Hexagonal Y6NiGe2 from first principles

This crystal was built from Y6NiSi2 (P-62m) by replacing Si by Ge.

Method
Our DFT code relaxed the cell in r2SCAN, with our DFT code's soft PAW datasets, plane waves to 500 eV, Gaussian smearing of 0.1 eV. A copy was also relaxed with PBEsol (our DFT code) and the machine-learned potential MACE-MPA-0.

Computing times, on virtual CPUs of a shared AMD EPYC server
Method | k-points | One run
r2SCAN (our DFT code) | 5×5×8 | 92 s on 1 CPU
PBEsol (our DFT code) | 5×5×8 | 50 s on 1 CPU
LAK (VASP) | 5×5×8 | not given
OFR2 (VASP) | 5×5×8 | not given
MACE-MPA-0 | n/a | under 1 s on 1 CPU
PBEsol+DMFT (w2dynamics) | 8×6×6 | not given
One run is the wall time to compute the 9-atom cell from scratch, at fixed geometry with those k-points, plus any analysis of its bands, orbitals and charges, which differs between methods. DMFT's k-points and times are for primitive cells, which can have fewer atoms, and one run covers its bands and all the iterations of its loop.

The properties listed below are for a state with no moment on Ni. The density of states is a broadened average over interpolated bands, and can be 20% or more from the value at the Fermi level itself. The k-mesh alone can make changes of about 3% in the density of states, so its trend here is hardly resolved.

Structure
The crystal is hexagonal (P-62m). Its primitive cell in JSON:
{"lattice_angstrom": [[7.855, 0.0, 0.0], [-3.9275, 6.8027, 0.0], [0.0, 0.0, 4.23]], "species": ["Ge", "Ge", "Ni", "Y", "Y", "Y", "Y", "Y", "Y"], "fractional": [[0.3333, 0.6667, 0.5], [0.6667, 0.3333, 0.5], [0.0, 0.0, 0.0], [0.4027, 0.0, 0.0], [0.5973, 0.5973, 0.0], [0.0, 0.4027, 0.0], [0.7454, 0.0, 0.5], [0.2546, 0.2546, 0.5], [0.0, 0.7454, 0.5]]}

Stability
At 0 K, PBEsol finds no imaginary vibration at the zone centre, though MACE-MPA-0 finds it unstable, with imaginary vibration in a supercell of 18 atoms (down to 32i cm⁻¹).

Properties
Property | r2SCAN | PBEsol | MACE-MPA-0
Formation energy (eV/atom) | −0.553 | −0.537 | −0.529
Volume per atom (Å³) | 25.11 | 23.96 | 25.00
Bulk modulus (GPa) | 64 | 67 | 59
Density of states within 0.4 eV of E_F (states/eV per atom) | 1.18 | 1.26 | n/a

It has no band gap in r2SCAN, and the states at the Fermi level are mainly Y d. Dynamical mean-field theory (PBEsol+DMFT in w2dynamics; U = 8.5 eV and J = 0.93 eV on Ni d) describes the paramagnet at 600 K. Such results depend on U and J. The paramagnet is a Fermi liquid. It has a mass enhancement of 1.0 and no large unscreened d moment.